Relaxed structures: Pd2AuSn4

Films of Pd2AuSn4 with (10-11) faces were cut to different thicknesses. Each has the bulk's composition, and bare surfaces. Indices refer to the conventional cell of the ordered crystal (R-3m). The in-plane lattice was held at the bulk's, and all atoms relaxed.

Pd2AuSn4 (R-3m), relaxed in PBEsol:
{"group": "R-3m", "cell": {"a": 4.346, "c": 27.677}, "sites": [["Au", "3a", 0, 0, 0], ["Pd", "6c", 0, 0, 0.0991], ["Sn", "6c", 0, 0, 0.1996], ["Sn", "6c", 0, 0, 0.3846]]}

The (10-11) surface of Pd2AuSn4 (R-3m), 3.7 Å film, relaxed in r2SCAN:
7
Lattice="4.3686 0 0 -2.1843 9.3831 0 0 0 15.8685" pbc="T T F"
Sn 0 1.94 7.117
Sn 2.184 5.918 7.074
Pd 2.184 3.329 7.677
Au 2.184 0.511 7.934
Pd 0 7.076 8.191
Sn 0 4.487 8.795
Sn 2.184 8.465 8.752

The (10-11) surface of Pd2AuSn4 (R-3m), 3.7 Å film, relaxed in PBEsol:
7
Lattice="4.3457 0 0 -2.1729 9.3104 0 0 0 15.8685" pbc="T T F"
Sn 0 1.927 7.13
Sn 2.173 5.859 7.061
Pd 2.173 3.296 7.709
Au 2.173 0.507 7.934
Pd 0 7.028 8.16
Sn 2.173 8.398 8.739
Sn 0 4.465 8.808

The (10-11) surface of Pd2AuSn4 (R-3m), 7.5 Å film, relaxed in r2SCAN:
14
Lattice="4.3686 0 0 -2.1843 9.3831 0 0 0 19.5977" pbc="T T F"
Sn 0 1.762 7
Sn 2.184 5.871 7.005
Pd 2.184 3.195 7.828
Pd 0 7.061 8.246
Au 2.184 0.49 8.272
Sn 0 4.449 8.657
Sn 2.184 8.408 9.099
Sn 2.184 2.508 10.498
Sn 0 6.467 10.94
Au 0 1.043 11.326
Pd 0 3.855 11.352
Pd 2.184 7.721 11.77
Sn 2.184 5.045 12.593
Sn 0 9.154 12.598

The (10-11) surface of Pd2AuSn4 (R-3m), 7.5 Å film, relaxed in PBEsol:
14
Lattice="4.3457 0 0 -2.1729 9.3104 0 0 0 19.5977" pbc="T T F"
Sn 0 1.733 6.997
Sn 2.173 5.84 7.024
Pd 2.173 3.178 7.796
Pd 0 7.017 8.242
Au 2.173 0.491 8.284
Sn 0 4.406 8.674
Sn 2.173 8.348 9.141
Sn 2.173 2.483 10.456
Sn 0 6.426 10.924
Au 0 1.03 11.313
Pd 0 3.814 11.356
Pd 2.173 7.653 11.802
Sn 2.173 4.991 12.574
Sn 0 9.098 12.6

The (10-11) surface of Pd2AuSn4 (R-3m), 11.2 Å film, relaxed in r2SCAN:
21
Lattice="4.3686 0 0 -2.1843 9.3831 0 0 0 23.3268" pbc="T T F"
Sn 0 1.728 6.854
Sn 2.184 5.875 7.022
Pd 2.184 3.182 7.707
Au 2.184 0.467 8.213
Pd 0 7.06 8.237
Sn 0 4.384 8.666
Sn 2.184 8.463 9.23
Sn 2.184 2.339 10.328
Sn 0 6.501 10.859
Pd 0 3.784 11.388
Au 0 1.022 11.663
Pd 2.184 7.643 11.939
Sn 2.184 4.926 12.468
Sn 0 9.089 12.999
Sn 0 2.964 14.097
Sn 2.184 7.043 14.661
Au 2.184 1.577 15.114
Pd 2.184 4.367 15.09
Pd 0 8.245 15.62
Sn 0 5.552 16.305
Sn 0 0.316 16.473

The (10-11) surface of Pd2AuSn4 (R-3m), 11.2 Å film, relaxed in PBEsol:
21
Lattice="4.3457 0 0 -2.1729 9.3104 0 0 0 23.3268" pbc="T T F"
Sn 0 1.735 6.862
Sn 2.173 5.863 7.062
Pd 2.173 3.179 7.7
Au 2.173 0.476 8.194
Pd 0 7.034 8.256
Sn 0 4.36 8.689
Sn 2.173 8.439 9.269
Sn 2.173 2.314 10.318
Sn 0 6.461 10.867
Pd 0 3.746 11.379
Au 0 1.014 11.663
Pd 2.173 7.592 11.948
Sn 2.173 4.877 12.46
Sn 0 9.024 13.009
Sn 0 2.899 14.058
Sn 2.173 6.979 14.638
Au 2.173 1.552 15.133
Pd 2.173 4.305 15.071
Pd 0 8.16 15.627
Sn 0 5.475 16.264
Sn 0 0.293 16.465
